Relaxed structures from a DFT study of In on Ge's site in GeSi (F-43m); ordered model

They can include metastable forms, forms that only their symmetry keeps from distorting, and reference structures, such as a clean host or a free molecule. Many lattices were held, and may come from another functional.

A supercell with the defect (31 Ge, 1 In and 32 Si atoms, charge -1), relaxed in r2SCAN:
64
Lattice="0 11.1066 0 -11.1066 0 0 0 0 11.1066" pbc="T T T"
Ge -5.553 0 0
In 0 0.001 -0.001
Ge -8.311 2.795 0.016
Ge -5.553 5.554 0
Ge 0.001 5.554 0
Ge -2.794 8.312 0.016
Si -9.659 1.448 1.449
Si -4.158 1.386 1.387
Si -6.929 4.177 1.384
Si -1.387 4.157 1.387
Si -9.72 6.948 1.387
Si -4.178 6.928 1.384
Si -6.949 9.719 1.387
Si -1.449 9.658 1.449
Ge -8.311 0.017 2.795
Ge -11.089 2.796 2.794
Ge -5.552 2.775 2.774
Ge -8.332 5.554 2.774
Ge -2.774 5.553 2.774
Ge -5.554 8.333 2.774
Ge -0.016 8.312 2.794
Ge -2.794 11.09 2.794
Si -6.929 1.383 4.178
Si -1.387 1.386 4.158
Si -9.723 4.178 4.178
Si -4.163 4.162 4.163
Si -6.944 6.943 4.163
Si -1.384 6.928 4.178
Si -9.72 9.719 4.159
Si -4.178 9.722 4.178
Ge -5.553 0 5.553
Ge 0 0 5.553
Ge -8.332 2.775 5.554
Ge -2.774 2.775 5.552
Ge -5.553 5.554 5.553
Ge 0.001 5.554 5.553
Ge -8.332 8.333 5.552
Ge -2.774 8.333 5.554
Si -9.721 1.386 6.949
Si -4.178 1.383 6.929
Si -6.944 4.162 6.944
Si -1.384 4.178 6.929
Si -9.723 6.928 6.929
Si -4.163 6.943 6.944
Si -6.929 9.722 6.929
Si -1.387 9.719 6.949
Ge -2.794 0.017 8.311
Ge -5.554 2.775 8.332
Ge -0.017 2.796 8.311
Ge -8.332 5.553 8.332
Ge -2.774 5.555 8.332
Ge -11.089 8.312 8.311
Ge -5.552 8.333 8.332
Ge -8.311 11.09 8.311
Si -6.949 1.386 9.72
Si -1.449 1.448 9.659
Si -9.72 4.157 9.72
Si -4.179 4.178 9.723
Si -6.929 6.928 9.723
Si -1.387 6.948 9.72
Si -9.659 9.658 9.659
Si -4.158 9.719 9.72
Ge -2.795 2.796 11.089
Ge -8.311 8.312 11.089

A supercell with the defect (107 Ge, 1 In and 108 Si atoms, charge -1), relaxed in r2SCAN:
216
Lattice="0 16.6599 0 -16.6599 0 0 0 0 16.6599" pbc="T T T"
Ge -11.109 0 0
Ge -5.549 0.001 -0.001
In 0.001 0.001 -0.001
Ge -13.861 2.799 0.019
Ge -8.33 2.777 0
Ge -11.092 5.568 0.002
Ge -5.569 5.57 -0.001
Ge 0 5.551 0
Ge -13.883 8.33 0
Ge -8.329 8.33 0
Ge -2.776 8.331 0
Ge -11.09 11.091 -0.001
Ge -5.567 11.093 0.001
Ge 0.001 11.11 -0.001
Ge -8.329 13.884 -0.001
Ge -2.799 13.861 0.017
Si -9.72 1.388 1.389
Si -4.157 1.387 1.386
Si -12.474 4.186 1.384
Si -6.942 4.166 1.389
Si -1.387 4.156 1.387
Si -15.272 6.94 1.389
Si -9.711 6.949 1.39
Si -4.166 6.942 1.389
Si -12.494 9.718 1.389
Si -6.948 9.711 1.389
Si -1.388 9.72 1.388
Si -15.273 12.503 1.386
Si -9.718 12.494 1.389
Si -4.185 12.474 1.384
Si -12.504 15.273 1.387
Si -6.94 15.272 1.388
Si -15.208 1.452 1.456
Si -1.453 15.207 1.453
Ge -13.858 0.019 2.801
Ge -8.329 0.001 2.776
Ge -16.641 2.802 2.801
Ge -11.106 2.779 2.778
Ge -5.55 2.774 2.773
Ge -13.881 5.554 2.778
Ge -8.329 5.554 2.778
Ge -2.773 5.551 2.773
Ge -11.106 8.331 2.778
Ge -5.553 8.33 2.777
Ge 0 8.331 2.776
Ge -13.886 11.11 2.773
Ge -8.33 11.107 2.777
Ge -2.778 11.107 2.777
Ge -11.109 13.887 2.773
Ge -5.552 13.882 2.777
Ge -0.017 13.861 2.799
Ge -2.799 16.643 2.799
Si -12.473 1.384 4.188
Si -6.942 1.389 4.166
Si -1.386 1.387 4.157
Si -15.276 4.187 4.188
Si -9.718 4.165 4.166
Si -4.164 4.163 4.164
Si -12.495 6.942 4.166
Si -6.941 6.941 4.166
Si -1.389 6.942 4.166
Si -15.271 9.718 4.166
Si -9.719 9.719 4.166
Si -4.165 9.718 4.165
Si -12.497 12.496 4.164
Si -6.942 12.495 4.165
Si -1.384 12.474 4.185
Si -15.273 15.274 4.157
Si -9.718 15.271 4.166
Si -4.185 15.276 4.185
Ge 0.001 0.001 5.549
Ge -2.773 2.774 5.55
Ge -13.886 13.887 5.55
Ge -11.09 0.001 5.569
Ge -5.567 -0.001 5.567
Ge -13.881 2.779 5.554
Ge -8.329 2.778 5.553
Ge -11.106 5.553 5.553
Ge -5.552 5.553 5.552
Ge 0.001 5.57 5.569
Ge -13.882 8.331 5.553
Ge -8.329 8.33 5.553
Ge -2.777 8.33 5.553
Ge -11.107 11.108 5.552
Ge -5.552 11.108 5.552
Ge -0.001 11.093 5.567
Ge -8.33 13.883 5.553
Ge -2.777 13.882 5.552
Si -15.272 1.388 6.941
Si -9.711 1.39 6.95
Si -4.166 1.389 6.942
Si -12.495 4.165 6.944
Si -6.941 4.165 6.941
Si -1.389 4.166 6.942
Si -15.27 6.949 6.95
Si -9.719 6.941 6.942
Si -4.166 6.941 6.941
Si -12.494 9.719 6.941
Si -6.941 9.718 6.941
Si -1.389 9.711 6.948
Si -15.271 12.494 6.942
Si -9.719 12.494 6.941
Si -4.165 12.495 6.942
Si -12.494 15.271 6.942
Si -6.948 15.271 6.948
Si -1.388 15.272 6.94
Ge -13.883 0 8.33
Ge -8.329 0 8.329
Ge -2.776 0 8.329
Ge -11.107 2.778 8.331
Ge -5.553 2.778 8.329
Ge 0 2.777 8.33
Ge -13.882 5.553 8.331
Ge -8.33 5.553 8.33
Ge -2.778 5.554 8.329
Ge -11.107 8.33 8.33
Ge -5.553 8.33 8.329
Ge 0 8.33 8.329
Ge -13.882 11.107 8.329
Ge -8.329 11.107 8.329
Ge -2.777 11.107 8.33
Ge -11.106 13.882 8.329
Ge -5.553 13.883 8.33
Ge 0 13.884 8.329
Si -12.495 1.388 9.72
Si -6.95 1.39 9.711
Si -1.389 1.388 9.72
Si -15.272 4.165 9.72
Si -9.72 4.165 9.72
Si -4.166 4.165 9.718
Si -12.495 6.94 9.72
Si -6.942 6.941 9.719
Si -1.39 6.949 9.711
Si -15.27 9.71 9.711
Si -9.719 9.718 9.719
Si -4.166 9.719 9.719
Si -12.495 12.494 9.718
Si -6.941 12.494 9.719
Si -1.389 12.494 9.718
Si -15.272 15.271 9.72
Si -9.711 15.27 9.711
Si -4.166 15.271 9.718
Ge -5.569 0.001 11.09
Ge 0 0 11.109
Ge -13.888 2.772 11.111
Ge -8.331 2.778 11.107
Ge -2.778 2.779 11.106
Ge -11.108 5.551 11.108
Ge -5.553 5.553 11.106
Ge -0.002 5.568 11.092
Ge -13.882 8.329 11.107
Ge -8.33 8.33 11.107
Ge -2.778 8.331 11.106
Ge -11.106 11.107 11.106
Ge -5.552 11.108 11.107
Ge 0.001 11.091 11.09
Ge -13.881 13.882 11.106
Ge -8.329 13.882 11.106
Ge -2.773 13.887 11.109
Ge -11.092 16.658 11.092
Si -15.275 1.385 12.505
Si -9.72 1.388 12.495
Si -4.188 1.384 12.473
Si -12.498 4.162 12.498
Si -6.943 4.165 12.495
Si -1.384 4.186 12.474
Si -15.272 6.94 12.495
Si -9.72 6.94 12.495
Si -4.166 6.942 12.495
Si -12.495 9.716 12.495
Si -6.941 9.719 12.494
Si -1.389 9.718 12.494
Si -15.276 12.472 12.473
Si -9.718 12.494 12.495
Si -4.164 12.496 12.497
Si -12.474 15.276 12.474
Si -6.942 15.271 12.494
Si -1.387 15.273 12.504
Ge -8.33 0 13.883
Ge -2.801 0.019 13.858
Ge -11.111 2.772 13.888
Ge -5.554 2.779 13.881
Ge -0.019 2.799 13.861
Ge -13.888 5.549 13.888
Ge -8.331 5.553 13.882
Ge -2.778 5.554 13.881
Ge -11.107 8.329 13.882
Ge -5.553 8.331 13.882
Ge 0 8.33 13.883
Ge -13.881 11.106 13.881
Ge -8.329 11.107 13.882
Ge -2.773 11.11 13.886
Ge -16.641 13.859 13.858
Ge -11.106 13.882 13.881
Ge -5.55 13.887 13.886
Ge -13.861 16.641 13.861
Si -1.456 1.452 15.208
Si -15.208 15.204 15.208
Si -12.505 1.385 15.275
Si -6.941 1.388 15.272
Si -15.275 4.155 15.275
Si -9.72 4.165 15.272
Si -4.188 4.187 15.276
Si -12.495 6.94 15.272
Si -6.95 6.949 15.27
Si -1.389 6.94 15.272
Si -15.272 9.719 15.272
Si -9.711 9.71 15.27
Si -4.166 9.718 15.271
Si -12.473 12.472 15.276
Si -6.942 12.494 15.271
Si -1.386 12.503 15.273
Si -9.72 15.271 15.272
Si -4.157 15.274 15.273
Ge -2.801 2.802 16.641
Ge -13.858 13.859 16.641

A supercell with the defect (31 Ge, 1 In and 32 Si atoms, charge -1), relaxed in HSE06 with r2SCAN's correction to the forces for the k-mesh:
64
Lattice="0 11.0927 0 -11.0927 0 0 0 0 11.0927" pbc="T T T"
Ge -5.546 0.001 -0.001
In 0 0 0
Ge -8.299 2.793 0.016
Ge 0.001 5.547 -0.001
Ge -2.792 8.301 0.016
Si -9.645 1.447 1.448
Si -4.153 1.384 1.385
Si -6.92 4.172 1.383
Si -1.386 4.151 1.386
Si -9.709 6.939 1.385
Si -4.174 6.919 1.383
Si -1.45 9.643 1.45
Si -6.941 9.707 1.386
Ge -8.3 0.018 2.791
Ge -11.075 2.793 2.791
Ge -5.544 2.772 2.77
Ge -8.321 5.548 2.77
Ge -2.77 5.546 2.77
Ge -5.547 8.323 2.77
Ge -0.016 8.301 2.792
Ge -2.792 11.076 2.792
Si -6.92 1.382 4.174
Si -1.385 1.384 4.153
Si -9.711 4.172 4.174
Si -4.158 4.157 4.158
Si -6.936 6.934 4.158
Si -1.383 6.919 4.174
Si -9.709 9.707 4.153
Si -4.174 9.709 4.174
Ge -5.546 0.001 5.546
Ge 0.001 0.001 5.546
Ge -8.321 2.772 5.546
Ge -2.77 2.772 5.544
Ge -11.092 5.547 5.546
Ge -5.545 5.547 5.546
Ge -8.321 8.323 5.544
Ge -2.77 8.323 5.547
Si -9.709 1.384 6.941
Si -4.174 1.382 6.92
Si -6.936 4.157 6.936
Si -1.384 4.173 6.92
Si -9.711 6.919 6.92
Si -4.158 6.935 6.936
Si -6.92 9.709 6.92
Si -1.386 9.707 6.941
Ge -2.791 0.018 8.3
Ge -5.546 2.772 8.321
Ge -0.016 2.794 8.299
Ge -8.321 5.546 8.321
Ge -2.77 5.548 8.321
Ge -11.075 8.301 8.3
Ge -5.544 8.323 8.321
Ge -8.299 11.077 8.299
Si -1.448 1.448 9.645
Si -9.645 9.645 9.645
Si -6.941 1.384 9.708
Si -9.708 4.152 9.708
Si -4.174 4.172 9.711
Si -6.92 6.919 9.711
Si -1.385 6.939 9.709
Si -4.153 9.707 9.709
Ge -2.792 2.793 11.074
Ge -5.546 5.547 11.092
Ge -8.3 8.302 11.075

A supercell with the defect (31 Ge, 1 In and 32 Si atoms, charge -1), relaxed in PBEsol with r2SCAN's correction to the forces for the k-mesh:
64
Lattice="0 11.1205 0 -11.1205 0 0 0 0 11.1205" pbc="T T T"
Ge -5.56 0 0
Ge -8.322 2.798 0.017
Ge -5.559 5.561 0
Ge 0 5.561 0
Ge -2.797 8.324 0.016
Si -9.675 1.446 1.447
Si -4.163 1.388 1.389
Si -6.938 4.183 1.386
Si -1.389 4.161 1.389
Si -4.183 6.938 1.386
Si -9.733 6.958 1.389
Si -6.959 9.732 1.389
Si -1.446 9.674 1.446
Ge -8.322 0.018 2.798
Ge -11.103 2.798 2.798
Ge -5.559 2.778 2.777
Ge -8.342 5.562 2.777
Ge -2.777 5.56 2.777
Ge -5.56 8.344 2.777
Ge -0.016 8.324 2.797
Ge -2.797 11.104 2.797
Si -6.938 1.385 4.184
Si -1.389 1.388 4.163
Si -9.735 4.183 4.184
Si -4.168 4.168 4.168
Si -1.386 6.938 4.183
Si -6.953 6.952 4.168
Si -9.733 9.732 4.163
Si -4.183 9.734 4.183
Ge -5.559 0 5.559
Ge 0 0 5.56
Ge -8.343 2.778 5.561
Ge -2.777 2.778 5.559
Ge -5.56 5.561 5.56
Ge 0 5.561 5.559
Ge -8.342 8.343 5.559
Ge -2.777 8.344 5.56
Si -4.184 1.385 6.938
Si -1.386 4.183 6.938
Si -9.735 6.937 6.938
Si -6.938 9.734 6.938
Si -9.733 1.388 6.959
Si -6.953 4.167 6.953
Si -4.168 6.952 6.953
Si -1.389 9.732 6.959
Ge -2.798 0.018 8.322
Ge -5.561 2.778 8.343
Ge -0.017 2.799 8.322
Ge -8.343 5.559 8.343
Ge -2.777 5.562 8.342
Ge -11.103 8.323 8.322
Ge -5.559 8.344 8.342
Ge -8.322 11.104 8.322
Si -6.959 1.387 9.733
Si -1.447 1.446 9.675
Si -9.733 4.162 9.733
Si -4.184 4.183 9.735
Si -6.938 6.937 9.735
Si -1.389 6.957 9.733
Si -9.675 9.674 9.675
Si -4.163 9.732 9.733
In 0.001 0.001 11.119
Ge -2.798 2.798 11.102
Ge -8.322 8.323 11.103
